Relaxed structures from a DFT study of interstitial Al in InP (F-43m)

They can include metastable forms and reference structures, such as a clean host or a free molecule. Learned potentials proposed many of the starting structures, and made any amorphous part.

A periodic cell (AlIn27P27, charge +3), relaxed in r2SCAN+rVV10:
55
Lattice="-8.8286 0 8.8286 0 8.8286 8.8286 -8.8286 8.8286 0" pbc="T T T"
In -2.9 2.909 0.043
In -0.051 0.067 0.051
In -5.888 5.896 0.186
In -2.894 0.062 2.896
In -0.043 2.906 2.899
In -5.883 2.958 2.962
In -8.818 5.892 2.955
In -2.965 5.867 2.969
In -5.893 8.804 2.965
P -4.414 4.399 4.425
P -7.348 7.335 4.42
P -10.288 10.296 4.452
In -5.881 0.176 5.883
In -8.804 2.952 5.887
In -2.953 2.952 5.888
In -11.582 5.882 5.89
In -5.88 5.875 5.882
In -0.188 5.898 5.892
In -8.802 8.802 5.876
In -2.967 8.8 5.902
In -5.889 11.585 5.888
P -7.343 4.403 7.346
P -4.417 7.33 7.355
P -10.264 7.381 7.395
P -13.202 10.307 7.392
P -7.384 10.26 7.392
P -10.323 13.209 7.391
In -5.885 2.949 8.806
In -8.797 5.868 8.801
In -2.954 5.889 8.824
In -11.75 8.834 8.846
In -5.869 8.802 8.807
In -8.828 11.766 8.833
P -10.296 4.453 10.299
P -13.201 7.384 10.333
P -7.392 7.386 10.27
P -16.146 10.298 10.308
P -10.3 10.313 10.3
P -4.45 10.3 10.296
P -13.217 13.205 10.275
P -7.383 13.21 10.328
P -10.299 16.162 10.303
In -5.891 5.885 11.589
In -8.847 8.838 11.752
In -11.771 11.766 11.771
P -10.332 7.388 13.206
P -13.213 10.263 13.219
P -7.389 10.309 13.206
P -10.269 13.204 13.216
P -16.12 13.299 13.32
P -13.286 16.106 13.295
Al -14.719 14.745 14.714
P -10.307 10.3 16.148
P -13.315 13.3 16.117
P -16.132 16.121 16.136

A periodic cell (AlIn27P27, charge +1), relaxed in r2SCAN+rVV10:
55
Lattice="-8.8286 0 8.8286 0 8.8286 8.8286 -8.8286 8.8286 0" pbc="T T T"
In -2.943 2.924 0.027
In -8.829 8.82 0.01
In -5.894 5.893 0.168
In -5.884 2.956 2.956
In -8.85 5.936 2.95
In -2.96 5.882 2.96
In -5.928 8.861 2.951
In -8.839 11.76 2.956
P -4.432 4.426 4.432
P -7.368 7.375 4.426
P -10.328 10.313 4.414
In -5.899 0.136 5.895
In -8.836 2.963 5.909
In -2.956 2.959 5.884
In -11.637 5.884 5.914
In -5.896 5.912 5.891
In -0.161 5.898 5.897
In -8.849 8.856 5.867
In -2.952 8.856 5.924
In -5.897 11.624 5.908
P -7.361 4.434 7.358
P -10.279 7.401 7.389
P -4.427 7.372 7.366
P -13.231 10.333 7.39
P -7.399 10.272 7.402
P -10.35 13.234 7.4
In -5.91 2.963 8.829
In -8.835 5.888 8.832
In -2.954 5.933 8.848
In -11.781 8.844 8.845
In -5.868 8.851 8.847
In -8.845 11.789 8.844
P -10.307 4.436 10.314
P -7.391 7.397 10.281
P -16.203 10.318 10.295
P -10.314 10.314 10.31
P -4.416 10.303 10.334
P -13.231 13.236 10.277
P -10.311 16.224 10.308
P -13.235 7.4 10.351
P -7.401 13.232 10.353
In -5.913 5.887 11.644
In -8.849 8.846 11.776
In -11.782 11.791 11.777
In -11.785 17.629 11.802
P -10.346 7.399 13.234
P -13.228 10.283 13.229
P -7.396 10.334 13.232
P -10.278 13.235 13.226
P -16.158 13.28 13.309
P -13.322 16.103 13.328
Al -14.73 14.704 14.735
P -16.129 16.116 16.137
P -10.294 10.311 16.204
P -13.291 13.272 16.175

A periodic cell (AlIn27P27, charge -1), relaxed in r2SCAN+rVV10:
55
Lattice="-8.8286 0 8.8286 0 8.8286 8.8286 -8.8286 8.8286 0" pbc="T T T"
In -5.859 5.857 0.169
In -5.882 2.938 2.944
In -8.831 5.926 2.94
In -2.949 5.87 2.941
In -8.807 11.773 2.968
P -4.427 4.413 4.421
P -7.36 7.376 4.414
P -10.321 10.308 4.396
In -5.891 0.111 5.889
In -2.948 2.949 5.877
In -11.607 5.865 5.921
In -5.895 5.903 5.881
In -0.138 5.89 5.877
In -8.843 8.852 5.862
In -5.878 11.602 5.904
P -7.355 4.41 7.347
P -10.261 7.398 7.385
P -4.421 7.365 7.353
P -13.223 10.32 7.38
P -7.406 10.264 7.393
P -10.336 13.228 7.388
In -5.895 2.951 8.829
In -8.838 5.865 8.825
In -2.941 5.927 8.831
In -11.767 8.83 8.839
In -5.876 8.843 8.836
In -8.834 11.779 8.839
In -2.97 11.764 8.805
In -8.811 17.624 8.818
P -10.306 4.404 10.301
P -13.223 7.393 10.342
P -7.387 7.377 10.265
P -16.203 10.308 10.284
P -10.309 10.311 10.3
P -4.409 10.293 10.317
P -13.21 13.23 10.269
P -7.399 13.222 10.348
P -10.301 16.218 10.301
In -5.898 5.891 11.635
In -8.846 8.829 11.759
In -14.738 8.854 11.765
In -11.763 11.785 11.778
In -11.786 17.622 11.792
P -10.337 7.378 13.221
P -13.211 10.268 13.206
P -7.382 10.306 13.221
P -10.255 13.23 13.209
P -16.111 13.299 13.316
P -13.307 16.088 13.331
In -11.767 8.845 14.731
In -8.832 11.764 14.719
Al -14.706 14.69 14.728
P -13.31 13.296 16.125
P -16.101 16.087 16.132
P -10.285 10.294 16.199

A periodic cell (AlIn27P27, atomic moments summing to 0.6 μB), relaxed in r2SCAN+rVV10:
55
Lattice="-8.8286 0 8.8286 0 8.8286 8.8286 -8.8286 8.8286 0" pbc="T T T"
In -5.883 5.882 0.169
In -5.887 2.954 2.954
In -8.847 5.934 2.952
In -2.961 5.886 2.956
In -5.923 8.861 2.951
In -8.828 11.77 2.968
P -4.436 4.428 4.433
P -7.372 7.38 4.424
P -10.331 10.317 4.41
In -5.901 0.128 5.893
In -8.839 2.96 5.905
In -2.96 2.96 5.885
In -11.628 5.882 5.923
In -5.902 5.918 5.892
In -0.158 5.892 5.887
In -8.853 8.857 5.869
In -2.951 8.859 5.921
In -5.894 11.614 5.92
P -7.362 4.43 7.358
P -10.278 7.406 7.393
P -4.429 7.375 7.367
P -13.235 10.331 7.389
P -7.412 10.266 7.405
P -10.349 13.234 7.401
In -5.91 2.962 8.834
In -8.839 5.886 8.834
In -2.953 5.935 8.845
In -8.84 11.789 8.847
In -2.957 11.769 8.837
In -8.826 17.639 8.833
In -11.78 8.845 8.851
In -5.877 8.852 8.85
P -10.308 4.429 10.315
P -13.237 7.402 10.349
P -7.393 7.393 10.284
P -16.209 10.317 10.295
P -10.316 10.319 10.31
P -4.414 10.306 10.33
P -13.225 13.235 10.277
P -10.311 16.226 10.31
P -7.404 13.234 10.356
In -5.911 5.889 11.643
In -8.853 8.849 11.775
In -11.779 11.788 11.784
In -11.789 17.631 11.8
P -10.346 7.396 13.234
P -13.227 10.279 13.224
P -7.392 10.329 13.233
P -10.275 13.237 13.222
P -16.139 13.287 13.318
P -13.319 16.101 13.331
Al -14.723 14.703 14.734
P -16.125 16.105 16.135
P -10.292 10.31 16.208
P -13.304 13.288 16.157

A periodic cell (AlIn27P27, charge +2, atomic moments summing to 0.5 μB), relaxed in r2SCAN+rVV10:
55
Lattice="-8.8286 0 8.8286 0 8.8286 8.8286 -8.8286 8.8286 0" pbc="T T T"
In -0.022 0.01 0.027
In -2.913 2.911 0.03
In -5.882 5.888 0.163
In -2.915 0.011 2.924
In -0.02 2.91 2.921
In -8.823 5.9 2.948
In -5.875 2.95 2.95
In -2.959 5.87 2.961
In -5.907 8.819 2.952
P -4.42 4.408 4.422
P -7.351 7.343 4.421
P -10.3 10.297 4.428
In -5.886 0.161 5.887
In -8.821 2.949 5.895
In -2.947 2.953 5.876
In -11.606 5.887 5.887
In -5.884 5.882 5.886
In -0.162 5.886 5.886
In -8.818 8.82 5.867
In -2.951 8.818 5.907
In -5.885 11.604 5.886
P -7.348 4.408 7.35
P -4.416 7.342 7.355
P -10.267 7.385 7.388
P -13.209 10.323 7.387
P -7.381 10.263 7.386
P -10.324 13.212 7.387
In -5.893 2.949 8.82
In -8.811 5.87 8.812
In -2.946 5.897 8.824
In -11.76 8.837 8.839
In -5.864 8.819 8.82
In -8.824 11.769 8.833
P -10.296 4.438 10.304
P -13.211 7.385 10.333
P -7.386 7.386 10.271
P -16.172 10.295 10.297
P -10.299 10.309 10.3
P -4.425 10.294 10.305
P -13.214 13.212 10.273
P -7.379 13.216 10.331
P -10.299 16.175 10.301
In -5.884 5.888 11.608
In -8.84 8.838 11.761
In -11.771 11.766 11.772
P -10.329 7.384 13.215
P -13.216 10.261 13.219
P -7.387 10.321 13.212
P -10.27 13.213 13.216
P -16.131 13.285 13.296
P -13.3 16.117 13.306
Al -14.714 14.717 14.715
P -13.288 13.281 16.138
P -16.124 16.117 16.128
P -10.295 10.294 16.174

A periodic cell (AlIn64P64, charge +3), relaxed in r2SCAN+rVV10:
129
Lattice="-11.7714 0 11.7714 0 11.7714 11.7714 -11.7714 11.7714 0" pbc="T T T"
In -2.945 2.94 0.013
In -0.059 0.06 0.059
In -5.828 5.83 0.057
In -8.829 8.829 0.201
In -2.942 0.009 2.943
In -5.872 2.941 2.941
In -0.012 2.94 2.945
In -2.942 5.868 2.943
In -8.821 5.878 2.977
In -11.776 8.833 2.979
In -5.877 8.822 2.978
In -8.833 11.775 2.979
P -4.417 4.413 4.419
P -7.357 7.357 4.425
P -10.295 10.294 4.426
P -13.237 13.233 4.42
In -5.826 0.06 5.826
In -0.058 5.829 5.828
In -2.94 2.94 5.874
In -8.823 2.977 5.878
In -11.764 5.892 5.893
In -5.888 5.885 5.889
In -14.679 8.832 5.88
In -8.827 8.825 5.899
In -2.978 8.822 5.879
In -11.766 11.764 5.892
In -5.894 11.764 5.894
In -8.834 14.678 5.881
P -7.358 4.42 7.36
P -10.297 7.354 7.359
P -4.424 7.357 7.359
P -13.231 10.294 7.362
P -7.357 10.296 7.359
P -16.184 13.241 7.381
P -10.296 13.229 7.361
P -13.241 16.184 7.38
In -8.828 0.203 8.828
In -11.778 2.977 8.833
In -5.877 2.976 8.825
In -14.68 5.877 8.835
In -8.827 5.894 8.828
In -2.976 5.878 8.823
In -17.457 8.828 8.828
In -11.757 8.825 8.83
In -5.898 8.825 8.828
In -0.201 8.828 8.829
In -14.678 11.775 8.824
In -8.828 11.755 8.829
In -2.978 11.777 8.834
In -11.776 14.678 8.823
In -5.88 14.678 8.835
In -8.828 17.46 8.829
P -10.296 4.421 10.297
P -13.232 7.356 10.298
P -7.358 7.355 10.298
P -16.144 10.331 10.334
P -10.298 10.295 10.299
P -4.425 10.295 10.296
P -13.242 13.242 10.31
P -7.359 13.23 10.298
P -19.093 13.281 10.335
P -10.332 16.145 10.332
P -16.185 16.185 10.311
P -13.282 19.094 10.334
In -8.832 2.976 11.778
In -11.768 5.885 11.768
In -5.892 5.892 11.764
In -14.678 8.821 11.779
In -8.829 8.825 11.758
In -2.977 8.833 11.778
In -17.638 11.785 11.789
In -11.763 11.764 11.763
In -5.89 11.764 11.767
In -14.712 14.714 11.772
In -8.822 14.678 11.777
In -11.784 17.642 11.785
P -13.237 4.413 13.238
P -16.184 7.377 13.244
P -10.298 7.356 13.232
P -13.241 10.311 13.241
P -7.361 10.295 13.232
P -22.048 13.241 13.244
P -10.31 13.241 13.242
P -4.419 13.233 13.238
P -19.117 16.185 13.242
P -13.249 16.179 13.249
P -7.378 16.184 13.242
P -16.186 19.117 13.243
P -13.241 22.047 13.243
P -19.094 10.332 13.283
P -16.176 13.251 13.251
P -10.332 19.094 13.284
In -8.834 5.877 14.68
In -11.778 8.821 14.678
In -5.88 8.833 14.679
In -14.714 11.771 14.714
In -8.823 11.776 14.678
In -17.655 14.714 14.715
In -11.771 14.715 14.713
In -14.714 17.656 14.714
P -10.333 10.332 16.145
P -19.094 19.093 16.145
P -13.243 7.378 16.185
P -16.186 10.311 16.187
P -19.118 13.242 16.186
P -7.38 13.242 16.184
P -13.251 13.251 16.177
P -22.049 16.184 16.187
P -16.178 16.179 16.179
P -10.311 16.185 16.186
P -13.242 19.117 16.186
P -16.186 22.046 16.186
In -8.828 8.828 17.456
In -11.788 11.786 17.639
In -17.643 17.641 17.644
In -14.715 14.715 17.656
P -13.283 10.333 19.095
P -16.186 13.242 19.118
P -10.334 13.281 19.093
P -19.096 16.145 19.097
P -13.242 16.186 19.117
P -16.145 19.093 19.096
P -22.001 19.2 19.198
P -19.199 22.001 19.199
Al -20.6 20.607 20.599
P -13.243 13.242 22.048
P -16.186 16.184 22.05
P -19.198 19.2 22.002
P -22 22.001 22.001

A periodic cell (AlIn64P64, charge +1), relaxed in r2SCAN+rVV10:
129
Lattice="-11.7714 0 11.7714 0 11.7714 11.7714 -11.7714 11.7714 0" pbc="T T T"
In -2.94 2.939 0.007
In -5.878 5.87 0.013
In -8.825 8.816 0.168
In -2.945 0.005 2.945
In -0.007 2.94 2.941
In -2.944 5.884 2.947
In -5.884 2.938 2.95
In -8.82 5.865 2.969
In -11.79 8.836 2.968
In -5.87 8.815 2.966
In -8.84 11.786 2.964
P -4.416 4.415 4.416
P -7.36 7.356 4.423
P -10.302 10.299 4.421
P -13.244 13.243 4.417
In -2.95 2.939 5.884
In -8.819 2.958 5.873
In -11.768 5.885 5.894
In -5.887 5.883 5.887
In -14.694 8.835 5.872
In -8.831 8.829 5.892
In -2.965 8.815 5.871
In -11.775 11.772 5.887
In -5.89 11.764 5.892
In -8.839 14.69 5.869
In -11.78 17.642 5.881
P -7.36 4.418 7.36
P -10.302 7.358 7.36
P -4.423 7.356 7.36
P -13.24 10.299 7.359
P -7.361 10.299 7.361
P -16.188 13.237 7.361
P -10.302 13.238 7.359
P -13.248 16.179 7.361
In -8.83 0.154 8.831
In -11.787 2.958 8.842
In -5.874 2.959 8.818
In -14.692 5.865 8.841
In -8.831 5.889 8.83
In -2.969 5.866 8.82
In -17.494 8.816 8.836
In -11.77 8.828 8.831
In -5.893 8.829 8.831
In -0.166 8.818 8.828
In -14.698 11.784 8.822
In -8.831 11.769 8.831
In -2.963 11.785 8.841
In -11.793 14.69 8.823
In -5.868 14.69 8.84
In -8.829 17.484 8.834
P -10.302 4.419 10.301
P -13.24 7.356 10.301
P -7.361 7.357 10.3
P -16.144 10.321 10.331
P -10.301 10.299 10.3
P -4.422 10.299 10.302
P -13.246 13.238 10.313
P -7.36 13.238 10.302
P -19.105 13.282 10.328
P -10.331 16.136 10.332
P -16.19 16.18 10.309
P -13.292 19.097 10.33
In -8.843 2.959 11.787
In -11.776 5.883 11.774
In -5.894 5.886 11.767
In -14.695 8.815 11.792
In -8.832 8.828 11.768
In -2.968 8.837 11.79
In -17.657 11.771 11.777
In -11.77 11.763 11.771
In -5.887 11.772 11.775
In -14.717 14.711 11.776
In -8.822 14.689 11.794
In -11.777 17.651 11.778
In -11.776 23.538 11.778
P -13.246 4.415 13.246
P -16.187 7.356 13.246
P -10.302 7.356 13.238
P -13.246 10.305 13.247
P -7.36 10.299 13.239
P -22.072 13.239 13.245
P -16.188 13.24 13.245
P -10.312 13.238 13.248
P -4.417 13.243 13.245
P -19.123 16.18 13.242
P -13.246 16.182 13.246
P -7.36 16.178 13.249
P -16.189 19.116 13.244
P -13.247 22.066 13.248
P -19.103 10.322 13.29
P -10.329 19.096 13.293
In -8.842 5.866 14.692
In -11.79 8.815 14.697
In -5.873 8.837 14.694
In -14.717 11.771 14.716
In -8.821 11.784 14.699
In -17.657 14.712 14.715
In -11.777 14.711 14.717
In -14.717 17.652 14.716
P -10.33 10.322 16.146
P -19.103 19.096 16.141
P -13.243 7.356 16.19
P -16.187 10.305 16.188
P -19.12 13.239 16.187
P -13.246 13.24 16.187
P -7.361 13.237 16.189
P -22.071 16.179 16.184
P -16.187 16.182 16.187
P -10.31 16.18 16.19
P -13.244 19.115 16.189
P -16.184 22.066 16.185
In -8.834 8.818 17.495
In -11.778 11.772 17.656
In -14.716 14.712 17.656
In -17.655 17.651 17.655
In -17.655 23.536 17.656
P -13.288 10.322 19.105
P -16.186 13.239 19.121
P -10.328 13.281 19.105
P -19.102 16.137 19.103
P -13.243 16.179 19.123
P -16.141 19.096 19.104
P -22.027 19.161 19.177
P -19.181 22.008 19.183
Al -20.602 20.591 20.602
P -19.172 19.16 22.032
P -22.02 22.007 22.023
P -13.244 13.239 22.072
P -16.183 16.179 22.073

A periodic cell (AlIn64P64, charge +2, atomic moments summing to 0.5 μB), relaxed in r2SCAN+rVV10:
129
Lattice="-11.7714 0 11.7714 0 11.7714 11.7714 -11.7714 11.7714 0" pbc="T T T"
In -0.025 0.024 0.025
In -2.941 2.942 0.007
In -5.86 5.859 0.026
In -8.826 8.826 0.182
In -2.943 0.008 2.943
In -5.879 2.942 2.945
In -0.007 2.942 2.941
In -2.942 5.88 2.943
In -8.819 5.874 2.971
In -11.782 8.837 2.972
In -5.872 8.821 2.97
In -8.835 11.784 2.971
P -4.416 4.417 4.416
P -7.358 7.36 4.422
P -10.297 10.299 4.423
P -13.24 13.241 4.417
In -5.859 0.025 5.86
In -2.944 2.942 5.879
In -8.82 2.971 5.874
In -11.765 5.891 5.891
In -5.887 5.888 5.887
In -0.025 5.859 5.86
In -14.686 8.836 5.875
In -8.828 8.829 5.895
In -2.97 8.821 5.872
In -11.77 11.77 5.888
In -5.89 11.766 5.891
In -8.836 14.686 5.873
P -7.359 4.423 7.359
P -10.299 7.359 7.358
P -4.421 7.36 7.358
P -13.235 10.299 7.36
P -7.357 10.3 7.358
P -16.187 13.241 7.37
P -10.298 13.235 7.359
P -13.243 16.185 7.368
In -8.828 0.182 8.828
In -11.783 2.971 8.837
In -5.875 2.971 8.82
In -14.686 5.873 8.837
In -8.829 5.896 8.828
In -2.971 5.874 8.82
In -17.474 8.827 8.831
In -11.763 8.829 8.829
In -5.895 8.829 8.828
In -0.182 8.827 8.827
In -14.687 11.784 8.822
In -8.828 11.764 8.829
In -2.97 11.784 8.836
In -11.784 14.687 8.821
In -5.873 14.686 8.836
In -8.828 17.474 8.829
P -10.298 4.423 10.298
P -13.236 7.36 10.299
P -7.358 7.359 10.299
P -16.143 10.329 10.33
P -10.3 10.3 10.299
P -4.422 10.299 10.297
P -13.243 13.243 10.312
P -7.359 13.236 10.299
P -19.1 13.286 10.329
P -10.329 16.142 10.33
P -16.185 16.185 10.31
P -13.286 19.099 10.329
In -8.837 2.971 11.783
In -11.771 5.888 11.77
In -5.891 5.891 11.766
In -14.687 8.821 11.785
In -8.829 8.829 11.762
In -2.971 8.837 11.783
In -17.65 11.78 11.779
In -11.766 11.766 11.767
In -5.887 11.77 11.77
In -14.713 14.716 11.775
In -8.82 14.687 11.785
In -11.777 17.652 11.778
P -13.241 4.417 13.241
P -16.186 7.368 13.243
P -10.299 7.36 13.235
P -13.244 10.312 13.244
P -7.36 10.299 13.234
P -22.058 13.241 13.242
P -16.184 13.246 13.244
P -10.311 13.244 13.244
P -4.417 13.241 13.241
P -19.118 16.185 13.243
P -13.244 16.186 13.244
P -7.367 16.185 13.244
P -16.186 19.118 13.243
P -13.243 22.058 13.243
P -19.098 10.329 13.285
P -10.329 19.099 13.286
In -8.838 5.874 14.686
In -11.785 8.821 14.687
In -5.875 8.836 14.686
In -14.714 11.777 14.714
In -8.822 11.784 14.687
In -17.653 14.716 14.715
In -11.775 14.716 14.714
In -14.714 17.655 14.714
P -10.33 10.329 16.143
P -19.1 19.098 16.142
P -13.242 7.368 16.187
P -16.184 10.312 16.185
P -19.116 13.243 16.185
P -13.245 13.246 16.184
P -7.37 13.241 16.187
P -22.06 16.185 16.185
P -16.185 16.186 16.184
P -10.31 16.185 16.185
P -13.242 19.118 16.186
P -16.186 22.058 16.186
In -8.83 8.827 17.474
In -11.779 11.78 17.649
In -14.715 14.716 17.653
In -17.651 17.651 17.651
P -13.285 10.329 19.099
P -16.185 13.244 19.117
P -10.329 13.285 19.099
P -19.099 16.142 19.099
P -13.243 16.185 19.118
P -16.143 19.099 19.1
P -22.016 19.18 19.184
P -19.185 22.012 19.186
Al -20.6 20.601 20.599
P -19.182 19.18 22.018
P -22.013 22.012 22.014
P -13.241 13.241 22.058
P -16.185 16.185 22.061

A periodic cell (AlIn27P27, charge +3), relaxed in HSE06:
55
Lattice="-8.8286 0 8.8286 0 8.8286 8.8286 -8.8286 8.8286 0" pbc="T T T"
In -0.059 0.067 0.06
In -2.893 2.9 0.051
In -5.886 5.89 0.185
In -2.887 0.065 2.888
In -0.05 2.898 2.891
In -5.882 2.959 2.96
In -8.813 5.889 2.96
In -2.964 5.874 2.967
In -5.89 8.804 2.965
P -4.415 4.405 4.423
P -7.347 7.339 4.422
P -10.289 10.295 4.453
In -5.883 0.181 5.884
In -8.809 2.955 5.885
In -2.955 2.957 5.887
In -11.585 5.884 5.886
In -5.882 5.876 5.886
In -0.185 5.89 5.889
In -8.805 8.802 5.881
In -2.964 8.804 5.892
In -5.886 11.585 5.887
P -7.347 4.402 7.351
P -4.417 7.34 7.354
P -10.271 7.376 7.39
P -13.207 10.311 7.389
P -7.38 10.265 7.386
P -10.32 13.211 7.388
In -5.882 2.955 8.81
In -8.8 5.874 8.803
In -2.958 5.886 8.817
In -11.754 8.834 8.843
In -5.878 8.802 8.809
In -8.829 11.765 8.834
P -10.296 4.452 10.3
P -13.208 7.378 10.328
P -7.387 7.378 10.277
P -16.146 10.296 10.307
P -10.3 10.307 10.3
P -4.45 10.296 10.294
P -13.216 13.209 10.28
P -7.38 13.213 10.325
P -10.299 16.152 10.303
In -5.885 5.885 11.591
In -8.843 8.838 11.755
In -11.768 11.764 11.77
P -10.323 7.381 13.211
P -13.217 10.267 13.22
P -7.385 10.312 13.21
P -10.274 13.209 13.218
P -16.113 13.298 13.32
P -13.295 16.11 13.303
Al -14.716 14.741 14.713
P -10.305 10.298 16.149
P -13.313 13.301 16.114
P -16.126 16.114 16.13

A periodic cell (AlIn27P27, charge +2, net moment 1 μB), relaxed in HSE06:
55
Lattice="-8.8286 0 8.8286 0 8.8286 8.8286 -8.8286 8.8286 0" pbc="T T T"
In -0.029 0.018 0.035
In -2.907 2.902 0.035
In -5.881 5.888 0.162
In -2.906 0.018 2.915
In -0.028 2.902 2.913
In -8.822 5.896 2.95
In -5.875 2.952 2.953
In -2.955 5.876 2.957
In -5.9 8.82 2.953
P -4.415 4.411 4.422
P -7.353 7.347 4.419
P -10.298 10.296 4.431
In -5.886 0.153 5.885
In -8.819 2.952 5.894
In -2.949 2.951 5.879
In -11.607 5.888 5.888
In -5.885 5.885 5.886
In -0.159 5.889 5.883
In -8.818 8.821 5.872
In -2.952 8.82 5.902
In -5.884 11.602 5.887
P -7.351 4.411 7.354
P -4.415 7.345 7.356
P -10.271 7.38 7.384
P -13.217 10.317 7.383
P -7.378 10.269 7.383
P -10.321 13.218 7.38
In -5.893 2.951 8.82
In -8.814 5.876 8.815
In -2.947 5.895 8.824
In -11.762 8.837 8.836
In -5.868 8.819 8.819
In -8.829 11.77 8.832
P -10.297 4.436 10.302
P -13.215 7.381 10.328
P -7.381 7.381 10.274
P -16.167 10.295 10.299
P -10.299 10.304 10.301
P -4.429 10.294 10.305
P -13.221 13.218 10.278
P -7.376 13.217 10.326
P -10.298 16.17 10.302
In -5.889 5.889 11.612
In -8.836 8.837 11.763
In -11.769 11.77 11.769
P -10.325 7.382 13.218
P -13.217 10.268 13.22
P -7.381 10.318 13.218
P -10.274 13.216 13.222
P -16.132 13.279 13.297
P -13.298 16.113 13.304
Al -14.713 14.711 14.715
P -13.286 13.277 16.139
P -16.124 16.114 16.129
P -10.296 10.294 16.171

A periodic cell (AlIn27P27, charge +1), relaxed in HSE06:
55
Lattice="-8.8286 0 8.8286 0 8.8286 8.8286 -8.8286 8.8286 0" pbc="T T T"
In -2.935 2.92 0.036
In -8.844 8.827 0.024
In -5.892 5.892 0.162
In -0.023 2.923 2.947
In -5.886 2.959 2.959
In -8.846 5.926 2.952
In -2.961 5.89 2.961
In -11.772 8.817 2.959
In -5.92 8.854 2.95
P -4.432 4.432 4.432
P -7.37 7.376 4.425
P -10.322 10.311 4.426
In -5.9 0.134 5.898
In -8.836 2.961 5.907
In -2.96 2.961 5.885
In -11.64 5.888 5.908
In -5.899 5.915 5.894
In -0.157 5.896 5.895
In -8.846 8.85 5.877
In -2.952 8.851 5.918
In -5.897 11.629 5.904
P -7.364 4.433 7.361
P -10.288 7.393 7.389
P -4.427 7.374 7.368
P -13.236 10.333 7.387
P -7.394 10.281 7.395
P -10.344 13.235 7.394
In -5.909 2.963 8.832
In -8.835 5.892 8.833
In -2.954 5.925 8.843
In -11.783 8.849 8.843
In -5.878 8.847 8.845
In -8.845 11.79 8.844
P -10.308 4.443 10.315
P -13.236 7.395 10.34
P -7.389 7.391 10.291
P -16.197 10.316 10.301
P -10.316 10.317 10.313
P -4.426 10.305 10.327
P -13.234 13.238 10.282
P -7.394 13.235 10.346
P -10.312 16.21 10.311
In -5.908 5.89 11.646
In -8.847 8.85 11.778
In -11.784 11.792 11.781
P -10.337 7.394 13.236
P -13.233 10.284 13.234
P -7.388 10.33 13.236
P -10.282 13.236 13.232
P -16.16 13.277 13.301
P -13.318 16.113 13.323
Al -14.729 14.706 14.732
P -16.135 16.116 16.141
P -10.3 10.311 16.199
P -13.284 13.268 16.174

A periodic cell (AlIn27P27, net moment 1 μB), relaxed in HSE06:
55
Lattice="-8.8286 0 8.8286 0 8.8286 8.8286 -8.8286 8.8286 0" pbc="T T T"
In -5.881 5.878 0.167
In -5.915 8.855 2.949
In -5.891 2.958 2.954
In -8.844 5.924 2.951
In -2.961 5.892 2.952
In -8.836 11.763 2.962
P -4.434 4.431 4.431
P -7.375 7.383 4.423
P -10.325 10.313 4.42
In -5.903 0.124 5.894
In -8.841 2.959 5.902
In -2.959 2.961 5.887
In -11.632 5.876 5.921
In -5.904 5.921 5.892
In -0.144 5.9 5.892
In -8.851 8.853 5.882
In -2.949 8.855 5.913
In -5.888 11.611 5.916
P -7.366 4.433 7.362
P -10.288 7.399 7.389
P -4.427 7.376 7.369
P -13.24 10.33 7.385
P -7.41 10.274 7.402
P -10.34 13.238 7.393
In -5.91 2.962 8.835
In -8.845 5.893 8.835
In -2.951 5.928 8.844
In -11.781 8.846 8.846
In -5.886 8.852 8.848
In -8.844 11.787 8.85
In -2.959 11.768 8.837
In -8.84 17.649 8.843
P -10.31 4.433 10.314
P -13.238 7.4 10.34
P -7.387 7.384 10.29
P -16.203 10.315 10.3
P -10.319 10.316 10.313
P -4.424 10.308 10.325
P -13.232 13.24 10.285
P -7.402 13.236 10.349
P -10.31 16.216 10.313
In -5.905 5.896 11.655
In -8.85 8.846 11.776
In -11.779 11.79 11.787
In -11.78 17.643 11.788
P -10.338 7.387 13.237
P -13.226 10.276 13.221
P -7.387 10.326 13.236
P -10.276 13.239 13.225
P -16.14 13.286 13.317
P -13.313 16.111 13.332
Al -14.72 14.705 14.736
P -16.123 16.112 16.144
P -10.299 10.312 16.201
P -13.31 13.287 16.151

A periodic cell (AlIn27P27, charge -1), relaxed in HSE06:
55
Lattice="-8.8286 0 8.8286 0 8.8286 8.8286 -8.8286 8.8286 0" pbc="T T T"
In -5.862 5.857 0.166
In -8.832 5.916 2.943
In -2.947 5.876 2.936
In -8.81 11.767 2.967
P -4.427 4.416 4.419
P -7.364 7.378 4.41
P -10.315 10.305 4.405
In -5.891 0.106 5.886
In -2.948 2.949 5.877
In -11.613 5.859 5.917
In -5.896 5.911 5.88
In -0.127 5.892 5.881
In -8.843 8.845 5.873
In -5.875 11.598 5.905
P -7.356 4.417 7.349
P -10.274 7.391 7.38
P -4.419 7.367 7.357
P -13.229 10.317 7.375
P -7.407 10.262 7.391
P -10.33 13.23 7.384
In -5.897 2.95 8.828
In -8.841 5.875 8.826
In -2.941 5.922 8.832
In -11.767 8.832 8.839
In -5.885 8.842 8.836
In -8.831 11.778 8.84
In -2.971 11.766 8.802
In -8.824 17.636 8.828
P -10.304 4.409 10.3
P -13.224 7.389 10.332
P -7.38 7.368 10.275
P -16.195 10.306 10.29
P -10.308 10.309 10.301
P -4.415 10.295 10.312
P -13.218 13.231 10.273
P -7.398 13.224 10.346
P -10.299 16.21 10.303
In -5.893 5.893 11.646
In -14.727 8.847 11.764
In -8.842 8.829 11.761
In -11.765 11.782 11.779
In -5.886 11.766 11.772
In -11.774 17.634 11.781
P -10.327 7.37 13.224
P -13.211 10.265 13.204
P -7.377 10.303 13.227
P -10.258 13.228 13.21
P -16.108 13.299 13.32
P -13.3 16.097 13.326
In -11.766 8.842 14.723
In -8.831 11.767 14.717
Al -14.704 14.696 14.728
P -13.32 13.3 16.119
P -16.104 16.096 16.138
P -10.289 10.297 16.19
